Trigonal In2Al4As5Bi from first principles

This crystal was derived from In2Al4As5Sb (P3m1; itself made from AlAs by substitution) by replacing Sb by Bi.

We optimised the atoms and lattice with plane-wave r2SCAN in VASP, keeping the symmetry. We then ran the hybrid HSE06 (PySCF) on the result. For comparison we relaxed it with PBEsol (GPAW).

Computing times, on virtual CPUs of a shared AMD EPYC server
Method | k-points | One run
r2SCAN (VASP) | 8×8×1 | not given
r2SCAN (GPAW) | 8×8×1 | 7 min on 2 CPUs
PBEsol (GPAW) | 8×8×1 | 2.7 min on 2 CPUs
r2SCAN+D3(BJ) (GPAW) | 8×8×1 | 13 min on 4 CPUs
B3LYP (PySCF) | 4×4×1 | not given
HSE06 (PySCF) | 4×4×1 | not given
One run is the wall time to compute the 12-atom cell from scratch, at fixed geometry with those k-points, plus any analysis of its bands, orbitals and charges, which differs between methods.

Spin-orbit coupling is left out of the properties listed below, though the crystal holds Bi.

The crystal is trigonal (P3m1). Its primitive cell in extended XYZ format, in Å:
12
Lattice="2.0888 -3.6178 0 2.0888 3.6178 0 0 0 20.708" pbc="T T T"
Al 2.089 1.206 0.028
Al 2.089 1.206 6.857
Al 2.089 1.206 13.687
Al 2.089 -1.206 17.516
As 2.089 1.206 2.486
As 2.089 -1.206 6.114
As 2.089 1.206 9.317
As 2.089 -1.206 12.95
As 2.089 -1.206 19.984
In 2.089 -1.206 3.463
In 2.089 -1.206 10.295
Bi 2.089 1.206 16.416

In has 4 As at 2.60 to 2.65 Å.

At 0 K, PBEsol finds no imaginary vibration at the zone centre.

Property | r2SCAN | HSE06 | PBEsol
Band gap (eV) | 0.23 | 0.35 | 0.00
Formation energy (eV/atom) | −0.393 | n/a | −0.222
Volume per atom (Å³) | 26.08 | n/a | 25.99
Bulk modulus (GPa) | 63 | n/a | 60
Shear modulus (GPa) | 34 | n/a | 29
Debye temperature from elasticity (K) | 297 | n/a | 273

The r2SCAN gap is so narrow that the bands may be crossed or inverted. The hybrid B3LYP in the program PySCF disagrees on the band gap, giving 0.87 eV. The tight-binding model GFN1-xTB has no result, as it failed a test of convergence.